Orthorhombic Zr2SnPbH6 from first principles

Zr2SnPbH6 was built from ZrSnH3 (Cmcm; itself made from ZrCoH3 by substitution) by replacing 50% of the Sn by Pb in an ordered pattern.

We optimised the atoms and lattice with plane-wave PBE in Quantum ESPRESSO, keeping the symmetry. For comparison we relaxed it with the machine-learned potential PET-MAD-S 1.6.

Computing times, on virtual CPUs of a shared server
Method | k-points | One run
PBE (Quantum ESPRESSO) | 8×8×5 | 2.5 min on 2 CPUs
TPSS (VASP) | 8×8×5 | not given
PET-MAD-S 1.6 | n/a | under 1 s on 1 CPU
One run is the wall time to compute the 10-atom cell from scratch, at fixed geometry with those k-points, plus any analysis of its bands, orbitals and charges, which differs between methods.

A machine-learned potential finds that this structure, once disturbed, distorts and gains at least 29 meV per atom. The density of states is a broadened average over interpolated bands, and can be 20% or more from the value at the Fermi level itself.

The crystal is orthorhombic (Amm2). Its primitive cell in POSCAR format:
Zr2SnPbH6
1.0
1.8871 -5.7164 0
1.8871 5.7164 0
0 0 5.7756
H Zr Pb Sn
6 2 1 1
Direct
0.4026 0.5974 0.75
0.3031 0.6969 0.4242
0.3031 0.6969 0.0758
0.698 0.302 0.923
0.698 0.302 0.577
0.5913 0.4087 0.25
0.7667 0.2333 0.25
0.2319 0.7681 0.75
0.9577 0.0423 0.75
0.0476 0.9524 0.25

Formation energy (eV/atom): PBE gives −0.146, PET-MAD-S 1.6 gives −0.188
Volume per atom (Å³): PBE gives 12.46, PET-MAD-S 1.6 gives 12.66
Density of states within 0.4 eV of E_F (states/eV per atom): PBE gives 0.21

It has no band gap in PBE, and the states at the Fermi level are mainly Zr d.

At 0 K, PET-MAD-S 1.6 finds it unstable, with imaginary vibration at the zone centre (down to 142i cm⁻¹).